Magnetic moments of LuCr6Si6 (P6/mmm)

The starting structure is that of LuCo6Ge6 (P6/mmm), with Co replaced by Cr, and Ge replaced by Si.

VASP relaxed the atoms and the lattice in PBE, with PBE PAW potentials (Si, Cr_pv, Lu_3), a 520 eV cutoff, Gaussian smearing of 0.1 eV and 6×6×3 k-points along the computed cell's own vectors. The spins are collinear and spin–orbit coupling is left out, so no moment has an orbital part. An atom's moment is the part within a sphere round it, so the atoms' moments needn't add up to the cell's.

Computing times, on virtual CPUs of a shared server
Method | k-points | Work | Runs | Total CPU time
PBE (VASP) | 6×6×3 | 1 cell of 13 atoms, relaxed | 5 | 3.4 h
A total includes any relaxation, mostly from another method's geometry, and further runs for band edges, spin states, other properties or references, whose cells and meshes can differ.

The PBE formation energy is against the pure elements, each relaxed by the same method, and has no fitted corrections. In a test on known compounds, such values lay typically 0.05 eV per atom from measured enthalpies, and over 0.18 in one case of ten. It doesn't show whether the crystal is stable against other compounds.

The crystal is hexagonal, P6/mmm (No. 191), with a = 4.963 Å, c = 8.077 Å. These and the sites are of the conventional cell, and the computed one has 13 atoms.

Element | Site | Position | Spin moment in PBE (μB)
Si | 2c | 1/3, 2/3, 0 | 0.00
Si | 2d | 1/3, 2/3, 1/2 | 0.00
Si | 2e | 0, 0, 0.3508 | 0.00
Cr | 6i | 0, 1/2, 0.2499 | 0.00
Lu | 1a | 0, 0, 0 | 0.00

Property | Method and value
Net spin moment of the 13-atom cell | PBE gives 0.00 μB
Formation energy | PBE gives −0.374 eV/atom
Volume | PBE gives 13.25 Å³ per atom

In PBE the state given has no atom with a moment of 0.1 μB or more, and no gap or one of under 0.1 eV. Its spins started with sizes of 3 μB on Cr. The crystal was first relaxed from a start with parallel spins, and two other patterns of signs were then tried at that geometry. Both ended with much the same moments as the first. An order that wasn't tried may lie lower. The relaxation kept the symmetry of the atoms and their starting spins. Any distortions of under 0.02 Å were then averaged out.